Relaxed structures: Pb5SSe4

The amount of P in Pb5SSe4 was varied, by putting it in place of one Se atom (site 1 of 2) in cells of 20 and 10 atoms. In each cell the atoms and the lattice relaxed.

Pb5SSe4 (Immm), relaxed in SCAN (VASP):
{"group": "Immm", "cell": {"a": 4.316, "b": 6.114, "c": 21.606}, "sites": [["Pb", "2c", 0, 0, 0.5], ["Pb", "4i", 0, 0, 0.0958], ["Pb", "4i", 0, 0, 0.2987], ["S", "2b", 0, 0.5, 0.5], ["Se", "4j", 0, 0.5, 0.1], ["Se", "4j", 0, 0.5, 0.302]]}

Pb5SSe4 (Immm), relaxed in rev-vdW-DF2 (CP2K):
{"group": "Immm", "cell": {"a": 4.388, "b": 6.214, "c": 21.956}, "sites": [["Pb", "2c", 0, 0, 0.5], ["Pb", "4i", 0, 0, 0.0958], ["Pb", "4i", 0, 0, 0.2987], ["S", "2b", 0, 0.5, 0.5], ["Se", "4j", 0, 0.5, 0.1], ["Se", "4j", 0, 0.5, 0.3021]]}

P substituting for Se (site 1 of 2) in Pb5SSe4 (Immm), 12.5% P, relaxed in r2SCAN (VASP):
20
Lattice="0 6.1013 -4.302 0 -6.0881 -4.2833 -10.8237 -3.0507 2.151" pbc="T T T"
Pb -8.763 -2.931 -6.427
Se -4.297 0.01 -6.439
Pb -6.598 0.006 -4.377
S -10.791 -3.041 -4.288
Se -6.524 -3.041 -4.288
Se -2.147 -3.041 -4.288
Pb -2.112 0.024 -4.273
Se -2.153 3.054 -4.297
Pb -10.732 -6.081 -4.22
Pb -6.598 -6.088 -4.199
Pb -4.327 3.029 -2.163
P -8.657 -6.091 -2.137
Pb -8.763 -3.151 -2.149
Pb -4.327 -3.023 -2.13
Se -8.652 0.003 -2.146
Se -4.276 0.003 -2.146
Pb -10.732 -6.102 -0.054
S -10.815 -3.047 0.005
Se -6.51 -3.047 0.005
Pb -2.112 -0.018 -0.02

P substituting for Se (site 1 of 2) in Pb5SSe4 (Immm), 12.5% P, relaxed in PBE (VASP):
20
Lattice="0 6.1405 -4.3323 0 -6.1234 -4.3081 -10.8946 -3.0703 2.1662" pbc="T T T"
Pb -8.824 -2.947 -6.467
Se -4.322 0.013 -6.48
Pb -6.642 0.007 -4.407
S -10.865 -3.057 -4.314
Se -6.563 -3.057 -4.314
Se -2.162 -3.057 -4.314
Pb -2.125 0.026 -4.299
Se -2.162 3.075 -4.326
Pb -10.803 -6.115 -4.243
Pb -6.642 -6.122 -4.222
Pb -8.824 -3.168 -2.162
Se -8.708 0.004 -2.16
Se -4.308 0.004 -2.16
Pb -4.355 3.049 -2.179
P -8.713 -6.128 -2.148
Pb -4.355 -3.041 -2.141
Pb -10.803 -6.14 -0.053
S -10.885 -3.066 0.006
Se -6.553 -3.066 0.006
Pb -2.125 -0.017 -0.021

P substituting for Se (site 1 of 2) in Pb5SSe4 (Immm), 12.5% P, relaxed in SCAN (VASP):
20
Lattice="0 6.0718 -4.2829 0 -6.058 -4.2633 -10.7828 -3.0359 2.1414" pbc="T T T"
Pb -8.737 -2.921 -6.397
Se -4.274 0.01 -6.41
Pb -6.576 0.006 -4.355
S -10.747 -3.026 -4.268
Se -6.493 -3.026 -4.268
Se -2.134 -3.026 -4.268
Pb -2.109 0.024 -4.254
Se -2.139 3.039 -4.278
Pb -10.7 -6.051 -4.203
Pb -6.576 -6.057 -4.181
Pb -4.316 3.015 -2.153
P -8.62 -6.061 -2.127
Pb -8.737 -3.13 -2.139
Pb -4.316 -3.008 -2.12
Se -8.615 0.003 -2.137
Se -4.254 0.003 -2.137
Pb -10.7 -6.072 -0.051
S -10.764 -3.032 0.005
Se -6.478 -3.032 0.005
Pb -2.109 -0.017 -0.019

P substituting for Se (site 1 of 2) in Pb5SSe4 (Immm), 12.5% P, relaxed in rev-vdW-DF2 (CP2K):
20
Lattice="0 6.1774 -4.3573 0 -6.1588 -4.331 -10.9493 -3.0887 2.1786" pbc="T T T"
Pb -8.86 -2.97 -6.504
Se -4.344 0.014 -6.516
Pb -6.66 0.008 -4.421
Se -2.178 3.093 -4.351
Pb -10.86 -6.153 -4.27
Pb -6.66 -6.158 -4.254
S -10.931 -3.075 -4.338
Se -6.601 -3.075 -4.338
Se -2.181 -3.075 -4.338
Pb -2.128 0.025 -4.327
P -8.756 -6.163 -2.159
Pb -8.86 -3.179 -2.172
Pb -4.378 -3.06 -2.154
Se -8.753 0.005 -2.172
Se -4.337 0.005 -2.172
Pb -4.378 3.069 -2.19
Pb -10.86 -6.174 -0.048
S -10.944 -3.084 0.007
Se -6.594 -3.084 0.007
Pb -2.128 -0.016 -0.018

P substituting for Se (site 1 of 2) in Pb5SSe4 (Immm), 25% P, relaxed in r2SCAN (VASP):
10
Lattice="0 0 4.2596 0 6.0298 0 -10.8279 -3.0149 -2.1298" pbc="T T T"
Pb -10.662 0 0
Pb -6.697 0 0
Pb -2.146 0 0
S -10.764 3.015 0
Se -6.537 3.015 0
Se -2.154 3.015 0
P -8.669 0 2.13
Se -4.279 0 2.13
Pb -8.756 3.015 2.13
Pb -4.304 3.015 2.13

P substituting for Se (site 1 of 2) in Pb5SSe4 (Immm), 25% P, relaxed in PBE (VASP):
10
Lattice="0 0 4.2908 0 6.0762 0 -10.8738 -3.0381 -2.1454" pbc="T T T"
Pb -10.702 0 0
Pb -6.728 0 0
Pb -2.152 0 0
S -10.826 3.038 0
Se -6.55 3.038 0
Se -2.149 3.038 0
P -8.705 0 2.145
Se -4.312 0 2.145
Pb -8.799 3.038 2.145
Pb -4.32 3.038 2.145

P substituting for Se (site 1 of 2) in Pb5SSe4 (Immm), 25% P, relaxed in SCAN (VASP):
10
Lattice="0 0 4.2433 0 6.004 0 -10.7742 -3.002 -2.1216" pbc="T T T"
Pb -10.614 0 0
Pb -6.654 0 0
Pb -2.134 0 0
S -10.722 3.002 0
Se -6.5 3.002 0
Se -2.138 3.002 0
P -8.622 0 2.122
Se -4.263 0 2.122
Pb -8.715 3.002 2.122
Pb -4.282 3.002 2.122

P substituting for Se (site 1 of 2) in Pb5SSe4 (Immm), 25% P, relaxed in rev-vdW-DF2 (CP2K):
10
Lattice="0 0 4.3156 0 6.1139 0 -10.9312 -3.057 -2.1578" pbc="T T T"
Pb -10.768 0 0
Pb -6.739 0 0
Pb -2.15 0 0
S -10.895 3.057 0
Se -6.592 3.057 0
Se -2.168 3.057 0
P -8.749 0 2.158
Se -4.338 0 2.158
Pb -8.839 3.057 2.158
Pb -4.348 3.057 2.158
